Relaxed structures: Mg4ZnIn5

Films of Mg4ZnIn5 with (110) faces were cut to different thicknesses. Each has the bulk's composition, and bare surfaces. The in-plane lattice was held at the bulk's, and all atoms relaxed.

The (110) surface of Mg4ZnIn5 (P4/mmm), 4.5 Å film, relaxed in r2SCAN:
20
Lattice="21.8298 0 0 0 4.502 0 0 0 15.2321" pbc="T T F"
In 1.774 0 6.373
In 6.333 0 6.366
In 15.497 0 6.366
In 20.056 0 6.373
Zn 0 2.251 6.403
Mg 4.13 2.251 6.515
Mg 8.51 2.251 6.533
Mg 13.319 2.251 6.533
Mg 17.699 2.251 6.515
In 10.915 0 6.591
In 10.915 2.251 8.641
Mg 4.13 0 8.717
Mg 8.51 0 8.7
Mg 13.319 0 8.7
Mg 17.699 0 8.717
Zn 0 0 8.829
In 1.774 2.251 8.859
In 6.333 2.251 8.866
In 15.497 2.251 8.866
In 20.056 2.251 8.859

The (110) surface of Mg4ZnIn5 (P4/mmm), 4.5 Å film, relaxed in PBEsol:
20
Lattice="21.7019 0 0 0 4.4902 0 0 0 15.2321" pbc="T T F"
In 1.764 0 6.383
In 6.309 0 6.407
In 15.393 0 6.407
In 19.938 0 6.383
Zn 0 2.245 6.414
In 10.851 0 6.544
Mg 4.066 2.245 6.502
Mg 8.517 2.245 6.503
Mg 13.185 2.245 6.503
Mg 17.636 2.245 6.502
Mg 4.066 0 8.73
Mg 8.517 0 8.729
Mg 13.185 0 8.729
Mg 17.636 0 8.73
In 10.851 2.245 8.688
Zn 0 0 8.818
In 1.764 2.245 8.849
In 6.309 2.245 8.825
In 15.393 2.245 8.825
In 19.938 2.245 8.849

The (110) surface of Mg4ZnIn5 (P4/mmm), 6.7 Å film, relaxed in r2SCAN:
30
Lattice="21.8298 0 0 0 4.502 0 0 0 17.4642" pbc="T T F"
In 1.774 0 6.294
In 20.056 0 6.294
In 10.915 0 6.404
In 6.431 0 6.489
In 15.399 0 6.489
Mg 4.181 2.251 6.529
Mg 8.698 2.251 6.503
Mg 13.131 2.251 6.503
Mg 17.648 2.251 6.529
Zn 0 2.251 6.558
Zn 0 0 8.732
Mg 4.139 0 8.732
Mg 8.71 0 8.732
Mg 13.119 0 8.732
Mg 17.69 0 8.732
In 1.973 2.251 8.732
In 6.45 2.251 8.732
In 10.915 2.251 8.732
In 15.379 2.251 8.732
In 19.857 2.251 8.732
Zn 0 2.251 10.907
Mg 4.181 2.251 10.935
Mg 17.648 2.251 10.935
In 6.431 0 10.975
In 15.399 0 10.975
Mg 8.698 2.251 10.962
Mg 13.131 2.251 10.962
In 10.915 0 11.06
In 1.774 0 11.17
In 20.056 0 11.17

The (110) surface of Mg4ZnIn5 (P4/mmm), 6.7 Å film, relaxed in PBEsol:
30
Lattice="21.7019 0 0 0 4.4902 0 0 0 17.4642" pbc="T T F"
In 1.76 0 6.316
In 19.942 0 6.316
In 10.851 0 6.438
In 6.368 0 6.502
In 15.334 0 6.502
Zn 0 2.245 6.518
Mg 4.115 2.245 6.502
Mg 8.625 2.245 6.497
Mg 13.077 2.245 6.497
Mg 17.587 2.245 6.502
Zn 0 0 8.732
Mg 4.08 0 8.732
Mg 8.636 0 8.732
Mg 13.066 0 8.732
Mg 17.622 0 8.732
In 1.914 2.245 8.732
In 6.376 2.245 8.732
In 10.851 2.245 8.732
In 15.326 2.245 8.732
In 19.787 2.245 8.732
Zn 0 2.245 10.947
In 6.368 0 10.962
In 10.851 0 11.027
In 15.334 0 10.962
Mg 4.115 2.245 10.963
Mg 8.625 2.245 10.968
Mg 13.077 2.245 10.968
Mg 17.587 2.245 10.963
In 1.76 0 11.148
In 19.942 0 11.148

The (110) surface of Mg4ZnIn5 (P4/mmm), 8.9 Å film, relaxed in r2SCAN:
40
Lattice="21.8298 0 0 0 4.502 0 0 0 19.6963" pbc="T T F"
In 6.432 0 6.306
In 15.398 0 6.306
In 1.736 0 6.387
In 10.915 0 6.366
In 20.093 0 6.387
Mg 8.672 2.251 6.423
Mg 13.158 2.251 6.423
Mg 4.191 2.251 6.458
Mg 17.639 2.251 6.458
Zn 0 2.251 6.689
In 6.473 2.251 8.65
In 15.357 2.251 8.65
Mg 4.304 0 8.699
Mg 8.669 0 8.702
Mg 13.161 0 8.702
Mg 17.525 0 8.699
In 2.079 2.251 8.716
In 10.915 2.251 8.669
In 19.751 2.251 8.716
Zn 0 0 8.93
Zn 0 2.251 10.767
In 2.079 0 10.98
In 6.473 0 11.047
In 10.915 0 11.027
In 15.357 0 11.047
In 19.751 0 10.98
Mg 4.304 2.251 10.997
Mg 8.669 2.251 10.994
Mg 13.161 2.251 10.994
Mg 17.525 2.251 10.997
Zn 0 0 13.008
Mg 4.191 0 13.238
Mg 17.639 0 13.238
Mg 8.672 0 13.273
Mg 13.158 0 13.273
In 1.736 2.251 13.309
In 10.915 2.251 13.33
In 20.093 2.251 13.309
In 6.432 2.251 13.39
In 15.398 2.251 13.39

The (110) surface of Mg4ZnIn5 (P4/mmm), 8.9 Å film, relaxed in PBEsol:
40
Lattice="21.7019 0 0 0 4.4902 0 0 0 19.6963" pbc="T T F"
In 6.388 0 6.326
In 15.313 0 6.326
In 1.731 0 6.408
In 10.851 0 6.38
In 19.971 0 6.408
Mg 4.146 2.245 6.435
Mg 8.616 2.245 6.408
Mg 13.086 2.245 6.408
Mg 17.556 2.245 6.435
Zn 0 2.245 6.679
Mg 4.259 0 8.695
Mg 8.616 0 8.705
Mg 13.086 0 8.705
Mg 17.443 0 8.695
In 2.052 2.245 8.719
In 6.426 2.245 8.658
In 10.851 2.245 8.677
In 15.276 2.245 8.658
In 19.65 2.245 8.719
Zn 0 0 8.929
Zn 0 2.245 10.767
In 2.052 0 10.977
In 6.426 0 11.038
In 10.851 0 11.019
In 15.276 0 11.038
In 19.65 0 10.977
Mg 4.259 2.245 11.001
Mg 8.616 2.245 10.991
Mg 13.086 2.245 10.991
Mg 17.443 2.245 11.001
Zn 0 0 13.018
Mg 4.146 0 13.262
Mg 8.616 0 13.288
Mg 13.086 0 13.288
Mg 17.556 0 13.262
In 1.731 2.245 13.289
In 10.851 2.245 13.316
In 19.971 2.245 13.289
In 6.388 2.245 13.37
In 15.313 2.245 13.37
